Relaxed structures: Ti2IrPtCu2Al2

One point defect at a time was put into Ti2IrPtCu2Al2: Cu vacancy (site 1 of 2); Pt vacancy. The perfect cell has 32 atoms. Its lattice was held, and the atoms relaxed.

A neutral Cu vacancy (site 1 of 2) in Ti2IrPtCu2Al2 (P-4m2), 32-atom cell, relaxed in r2SCAN:
{"group": "I-4m2", "cell": {"a": 8.618, "c": 12.147}, "sites": [["Al", "8i", 0, 0.2497, 0.8767], ["Al", "8i", 0, 0.2518, 0.3747], ["Cu", "2b", 0, 0, 0.5], ["Cu", "4f", 0, 0.5, 0.0028], ["Cu", "8h", 0.247, 0.253, 0.25], ["Ir", "8g", 0.2481, 0.2481, 0.5], ["Pt", "2c", 0, 0.5, 0.25], ["Pt", "2d", 0, 0.5, 0.75], ["Pt", "4e", 0, 0, 0.2493], ["Ti", "8i", 0, 0.239, 0.1164], ["Ti", "8i", 0, 0.2499, 0.6235]]}

A neutral Cu vacancy (site 1 of 2) in Ti2IrPtCu2Al2 (P-4m2), 32-atom cell, relaxed in PBEsol:
{"group": "I-4m2", "cell": {"a": 8.583, "c": 12.1}, "sites": [["Al", "8i", 0, 0.2489, 0.8769], ["Al", "8i", 0, 0.2519, 0.3745], ["Cu", "2b", 0, 0, 0.5], ["Cu", "4f", 0, 0.5, 0.0029], ["Cu", "8h", 0.2469, 0.2531, 0.25], ["Ir", "8g", 0.2477, 0.2477, 0.5], ["Pt", "2c", 0, 0.5, 0.25], ["Pt", "2d", 0, 0.5, 0.75], ["Pt", "4e", 0, 0, 0.2498], ["Ti", "8i", 0, 0.2387, 0.1164], ["Ti", "8i", 0, 0.2502, 0.6238]]}

A neutral Pt vacancy in Ti2IrPtCu2Al2 (P-4m2), 32-atom cell, relaxed in r2SCAN:
{"group": "I-4m2", "cell": {"a": 8.618, "c": 12.147}, "sites": [["Al", "8i", 0, 0.2457, 0.1231], ["Al", "8i", 0, 0.2505, 0.6265], ["Cu", "2c", 0, 0.5, 0.25], ["Cu", "2d", 0, 0.5, 0.75], ["Cu", "4e", 0, 0, 0.2481], ["Cu", "8g", 0.2499, 0.2499, 0.5], ["Ir", "8h", 0.2484, 0.2516, 0.75], ["Pt", "2b", 0, 0, 0.5], ["Pt", "4f", 0, 0.5, 0.5027], ["Ti", "8i", 0, 0.2415, 0.8769], ["Ti", "8i", 0, 0.2508, 0.3716]]}

A neutral Pt vacancy in Ti2IrPtCu2Al2 (P-4m2), 32-atom cell, relaxed in PBEsol:
{"group": "I-4m2", "cell": {"a": 8.583, "c": 12.1}, "sites": [["Al", "8i", 0, 0.2444, 0.1224], ["Al", "8i", 0, 0.2507, 0.6265], ["Cu", "2c", 0, 0.5, 0.25], ["Cu", "2d", 0, 0.5, 0.75], ["Cu", "4e", 0, 0, 0.2498], ["Cu", "8g", 0.2486, 0.2486, 0.5], ["Ir", "8h", 0.2485, 0.2515, 0.75], ["Pt", "2b", 0, 0, 0.5], ["Pt", "4f", 0, 0.5, 0.5025], ["Ti", "8i", 0, 0.2414, 0.8771], ["Ti", "8i", 0, 0.2514, 0.3715]]}
